Relaxed structures: PtPdSi2

Biaxial strain was applied to PtPdSi2 in the (010) plane. Positive strain is tensile. Indices refer to the conventional cell of the ordered crystal (P21/m). The atoms and the rest of the lattice relaxed, so that the only stress is the imposed one.

PtPdSi2 (P21/m), +1.2% biaxial strain in the (010) plane, relaxed in r2SCAN (VASP):
{"group": "P2_1/m", "cell": {"a": 5.646, "b": 3.51, "c": 6.097, "beta": 90.19}, "sites": [["Pd", "2e", 0.4979, 0.25, 0.6912], ["Pt", "2e", 0.0016, 0.75, 0.1966], ["Si", "2e", 0.1772, 0.25, 0.4231], ["Si", "2e", 0.3183, 0.75, 0.925]]}

PtPdSi2 (P21/m), +1.2% biaxial strain in the (010) plane, relaxed in PBEsol (GPAW):
{"group": "P2_1/m", "cell": {"a": 5.62, "b": 3.495, "c": 6.071, "beta": 90.12}, "sites": [["Pd", "2e", 0.4982, 0.75, 0.3105], ["Pt", "2e", 0.0015, 0.25, 0.8056], ["Si", "2e", 0.1786, 0.25, 0.4223], ["Si", "2e", 0.3197, 0.75, 0.9234]]}

PtPdSi2 (P21/m), +1.2% biaxial strain in the (010) plane, relaxed in optB88-vdW (CP2K):
{"group": "P2_1/m", "cell": {"a": 5.746, "b": 3.555, "c": 6.138, "beta": 90.21}, "sites": [["Pd", "2e", 0.4964, 0.25, 0.6925], ["Pt", "2e", 0.0034, 0.75, 0.1978], ["Si", "2e", 0.1812, 0.25, 0.4207], ["Si", "2e", 0.3134, 0.75, 0.9216]]}

PtPdSi2 (P21/m), +2.4% biaxial strain in the (010) plane, relaxed in r2SCAN (VASP):
{"group": "P2_1/m", "cell": {"a": 5.713, "b": 3.456, "c": 6.169, "beta": 90.19}, "sites": [["Pd", "2e", 0.4971, 0.25, 0.692], ["Pt", "2e", 0.0028, 0.75, 0.1978], ["Si", "2e", 0.1786, 0.25, 0.4261], ["Si", "2e", 0.317, 0.75, 0.9278]]}

PtPdSi2 (P21/m), +2.4% biaxial strain in the (010) plane, relaxed in PBEsol (GPAW):
{"group": "P2_1/m", "cell": {"a": 5.686, "b": 3.437, "c": 6.143, "beta": 90.12}, "sites": [["Pd", "2e", 0.4986, 0.75, 0.3097], ["Pt", "2e", 0.0007, 0.25, 0.8045], ["Si", "2e", 0.1799, 0.25, 0.4257], ["Si", "2e", 0.3184, 0.75, 0.9266]]}

PtPdSi2 (P21/m), +2.4% biaxial strain in the (010) plane, relaxed in optB88-vdW (CP2K):
{"group": "P2_1/m", "cell": {"a": 5.814, "b": 3.502, "c": 6.211, "beta": 90.21}, "sites": [["Pd", "2e", 0.4952, 0.25, 0.6932], ["Pt", "2e", 0.0049, 0.75, 0.1989], ["Si", "2e", 0.1824, 0.25, 0.4236], ["Si", "2e", 0.3121, 0.75, 0.9243]]}

PtPdSi2 (P21/m), +3.6% biaxial strain in the (010) plane, relaxed in r2SCAN (VASP):
{"group": "P2_1/m", "cell": {"a": 5.78, "b": 3.398, "c": 6.241, "beta": 90.19}, "sites": [["Pd", "2e", 0.4959, 0.25, 0.6927], ["Pt", "2e", 0.0039, 0.75, 0.199], ["Si", "2e", 0.1798, 0.25, 0.4287], ["Si", "2e", 0.3162, 0.75, 0.9307]]}

PtPdSi2 (P21/m), +3.6% biaxial strain in the (010) plane, relaxed in PBEsol (GPAW):
{"group": "P2_1/m", "cell": {"a": 5.753, "b": 3.373, "c": 6.215, "beta": 90.12}, "sites": [["Pd", "2e", 0.4993, 0.75, 0.3091], ["Pt", "2e", 0.0001, 0.75, 0.1967], ["Si", "2e", 0.1813, 0.25, 0.4288], ["Si", "2e", 0.3174, 0.75, 0.9298]]}

PtPdSi2 (P21/m), +3.6% biaxial strain in the (010) plane, relaxed in optB88-vdW (CP2K):
{"group": "P2_1/m", "cell": {"a": 5.882, "b": 3.447, "c": 6.284, "beta": 90.21}, "sites": [["Pd", "2e", 0.4939, 0.25, 0.694], ["Pt", "2e", 0.0062, 0.75, 0.2002], ["Si", "2e", 0.1838, 0.25, 0.4262], ["Si", "2e", 0.3109, 0.75, 0.927]]}

PtPdSi2 (P21/m), +3.6% biaxial strain in the (010) plane, other dimensions held, relaxed in r2SCAN (VASP):
{"group": "P2_1/m", "cell": {"a": 5.78, "b": 3.561, "c": 6.241, "beta": 90.19}, "sites": [["Pd", "2e", 0.4902, 0.25, 0.6946], ["Pt", "2e", 0.0081, 0.75, 0.2001], ["Si", "2e", 0.1795, 0.25, 0.4231], ["Si", "2e", 0.312, 0.75, 0.9252]]}

PtPdSi2 (P21/m), +3.6% biaxial strain in the (010) plane, other dimensions held, relaxed in PBEsol (GPAW):
{"group": "P2_1/m", "cell": {"a": 5.753, "b": 3.549, "c": 6.215, "beta": 90.12}, "sites": [["Pd", "2e", 0.4957, 0.25, 0.6926], ["Pt", "2e", 0.004, 0.75, 0.1977], ["Si", "2e", 0.1814, 0.25, 0.4223], ["Si", "2e", 0.3134, 0.75, 0.9235]]}

PtPdSi2 (P21/m), +3.6% biaxial strain in the (010) plane, other dimensions held, relaxed in optB88-vdW (CP2K):
{"group": "P2_1/m", "cell": {"a": 5.882, "b": 3.606, "c": 6.284, "beta": 90.21}, "sites": [["Pd", "2e", 0.4882, 0.25, 0.6954], ["Pt", "2e", 0.0104, 0.75, 0.2009], ["Si", "2e", 0.1839, 0.25, 0.4203], ["Si", "2e", 0.3066, 0.75, 0.9213]]}
